Relaxed structures: RuInO4

Biaxial strain was applied to RuInO4 in the (001) plane. Positive strain is tensile. Indices refer to the conventional cell of the ordered crystal (P21/c). On the tetragonal axes of the simpler crystal in which Ru and In aren't told apart, (001) is of the type {101}. The atoms and the rest of the lattice relaxed, so that the only stress is the imposed one.

RuInO4 (P21/c), -1.5% biaxial strain in the (001) plane, spin-polarized, relaxed in r2SCAN (VASP):
{"group": "P2_1/c", "cell": {"a": 5.6, "b": 4.686, "c": 5.658, "beta": 110.01}, "sites": [["In", "2a", 0, 0, 0], ["O", "4e", 0.1701, 0.1673, 0.3728], ["O", "4e", 0.3672, 0.7217, 0.6868], ["Ru", "2d", 0.5, 0, 0.5]]}

RuInO4 (P21/c), -1.5% biaxial strain in the (001) plane, spin-polarized, relaxed in PBEsol (VASP) (doubtful):
{"group": "P2_1/c", "cell": {"a": 5.547, "b": 4.668, "c": 5.57, "beta": 108.56}, "sites": [["In", "2a", 0, 0, 0], ["O", "4e", 0.1658, 0.1566, 0.3765], ["O", "4e", 0.3775, 0.7126, 0.6788], ["Ru", "2d", 0.5, 0, 0.5]]}

RuInO4 (P21/c), +1.5% biaxial strain in the (001) plane, spin-polarized, relaxed in r2SCAN (VASP):
{"group": "P2_1/c", "cell": {"a": 5.77, "b": 4.829, "c": 5.55, "beta": 111.15}, "sites": [["In", "2a", 0, 0, 0], ["O", "4e", 0.1743, 0.1642, 0.3792], ["O", "4e", 0.3695, 0.7091, 0.6753], ["Ru", "2d", 0.5, 0, 0.5]]}

RuInO4 (P21/c), +1.5% biaxial strain in the (001) plane, spin-polarized, relaxed in PBEsol (VASP) (doubtful):
{"group": "P2_1/c", "cell": {"a": 5.716, "b": 4.81, "c": 5.455, "beta": 109.61}, "sites": [["In", "2a", 0, 0, 0], ["O", "4e", 0.173, 0.1602, 0.38], ["O", "4e", 0.378, 0.7094, 0.672], ["Ru", "2d", 0.5, 0, 0.5]]}

RuInO4 (P21/c), +3% biaxial strain in the (001) plane, spin-polarized, relaxed in r2SCAN (VASP):
{"group": "P2_1/c", "cell": {"a": 5.856, "b": 4.901, "c": 5.499, "beta": 111.74}, "sites": [["In", "2a", 0, 0, 0], ["O", "4e", 0.1767, 0.1631, 0.3817], ["O", "4e", 0.3698, 0.7051, 0.6707], ["Ru", "2d", 0.5, 0, 0.5]]}

RuInO4 (P21/c), +3% biaxial strain in the (001) plane, spin-polarized, relaxed in PBEsol (VASP) (doubtful):
{"group": "P2_1/c", "cell": {"a": 5.801, "b": 4.881, "c": 5.403, "beta": 110.13}, "sites": [["In", "2a", 0, 0, 0], ["O", "4e", 0.1761, 0.1606, 0.3815], ["O", "4e", 0.3785, 0.7082, 0.6689], ["Ru", "2d", 0.5, 0, 0.5]]}

RuInO4 (P21/c), +3% biaxial strain in the (001) plane, other dimensions held, spin-polarized, relaxed in r2SCAN (VASP):
{"group": "P2_1/c", "cell": {"a": 5.855, "b": 4.901, "c": 5.621, "beta": 111.07}, "sites": [["In", "2a", 0, 0, 0], ["O", "4e", 0.1769, 0.1643, 0.377], ["O", "4e", 0.3698, 0.7097, 0.6782], ["Ru", "2d", 0.5, 0, 0.5]]}

RuInO4 (P21/c), +3% biaxial strain in the (001) plane, other dimensions held, spin-polarized, relaxed in PBEsol (VASP) (doubtful):
{"group": "P2_1/c", "cell": {"a": 5.801, "b": 4.881, "c": 5.529, "beta": 109.61}, "sites": [["In", "2a", 0, 0, 0], ["O", "4e", 0.1762, 0.161, 0.3769], ["O", "4e", 0.3787, 0.7134, 0.6756], ["Ru", "2d", 0.5, 0, 0.5]]}
